Relaxed structures: Ag3In5

One point defect at a time was put into Ag3In5: In vacancy (site 3 of 5); In vacancy (site 4 of 5). The perfect cell has 32 atoms. Its lattice was held, and the atoms relaxed.

Ag3In5 (Pmm2), relaxed in PBEsol:
{"group": "Pmm2", "cell": {"a": 3.136, "b": 4.591, "c": 12.348}, "sites": [["Ag", "1a", 0, 0, 0.8299], ["Ag", "1b", 0, 0.5, 0.691], ["Ag", "1d", 0.5, 0.5, 0.8883], ["In", "1a", 0, 0, 0.3243], ["In", "1b", 0, 0.5, 0.1519], ["In", "1c", 0.5, 0, 0.0294], ["In", "1c", 0.5, 0, 0.6251], ["In", "1d", 0.5, 0.5, 0.4601]]}

Ag3In5 (Pmm2), relaxed in r2SCAN:
{"group": "Pmm2", "cell": {"a": 3.154, "b": 4.605, "c": 12.695}, "sites": [["Ag", "1a", 0, 0, 0.6925], ["Ag", "1b", 0, 0.5, 0.8296], ["Ag", "1c", 0.5, 0, 0.8868], ["In", "1a", 0, 0, 0.1516], ["In", "1b", 0, 0.5, 0.3243], ["In", "1c", 0.5, 0, 0.4621], ["In", "1d", 0.5, 0.5, 0.0278], ["In", "1d", 0.5, 0.5, 0.6252]]}

A neutral In vacancy (site 3 of 5) in Ag3In5 (Pmm2), 32-atom cell, relaxed in PBEsol:
{"group": "Fmm2", "cell": {"a": 9.183, "b": 12.543, "c": 24.696}, "sites": [["Ag", "4a", 0, 0, 0.425], ["Ag", "4a", 0, 0, 0.9348], ["Ag", "8c", 0, 0.1131, 0.5307], ["Ag", "8c", 0, 0.1196, 0.0331], ["Ag", "8c", 0, 0.2497, 0.4357], ["Ag", "16e", 0.2487, 0.1181, 0.4605], ["In", "4a", 0, 0, 0.6537], ["In", "8b", 0.25, 0.25, 0.0562], ["In", "8b", 0.25, 0.25, 0.3627], ["In", "8c", 0, 0.1228, 0.3148], ["In", "8c", 0, 0.1349, 0.7762], ["In", "8c", 0, 0.2445, 0.6379], ["In", "8d", 0.2163, 0, 0.8542], ["In", "8d", 0.2371, 0, 0.0777], ["In", "16e", 0.2032, 0.1245, 0.2101]]}

A neutral In vacancy (site 3 of 5) in Ag3In5 (Pmm2), 32-atom cell, relaxed in r2SCAN:
{"group": "Fmm2", "cell": {"a": 9.21, "b": 12.615, "c": 25.39}, "sites": [["Ag", "4a", 0, 0, 0.4282], ["Ag", "4a", 0, 0, 0.9336], ["Ag", "8c", 0, 0.1149, 0.5306], ["Ag", "8c", 0, 0.1203, 0.0319], ["Ag", "8c", 0, 0.2497, 0.4356], ["Ag", "16e", 0.2491, 0.1207, 0.4611], ["In", "4a", 0, 0, 0.6481], ["In", "8b", 0.25, 0.25, 0.0585], ["In", "8b", 0.25, 0.25, 0.3626], ["In", "8c", 0, 0.1239, 0.3054], ["In", "8c", 0, 0.1288, 0.7869], ["In", "8c", 0, 0.2494, 0.1401], ["In", "8d", 0.2343, 0, 0.8585], ["In", "8d", 0.2373, 0, 0.0746], ["In", "16e", 0.223, 0.1239, 0.2077]]}

A neutral In vacancy (site 4 of 5) in Ag3In5 (Pmm2), 32-atom cell, relaxed in PBEsol:
{"group": "Fmm2", "cell": {"a": 9.183, "b": 12.543, "c": 24.696}, "sites": [["Ag", "4a", 0, 0, 0.0835], ["Ag", "4a", 0, 0, 0.5866], ["Ag", "8b", 0.25, 0.25, 0.1561], ["Ag", "8c", 0, 0.2471, 0.584], ["Ag", "8d", 0.2472, 0, 0.6546], ["Ag", "16e", 0.2488, 0.1264, 0.0558], ["In", "4a", 0, 0, 0.8153], ["In", "8b", 0.25, 0.25, 0.4377], ["In", "8c", 0, 0.1172, 0.982], ["In", "8c", 0, 0.1184, 0.4846], ["In", "8c", 0, 0.1248, 0.1826], ["In", "8c", 0, 0.1254, 0.6936], ["In", "8c", 0, 0.2454, 0.8508], ["In", "8d", 0.2358, 0, 0.4015], ["In", "16e", 0.2172, 0.1268, 0.2749]]}
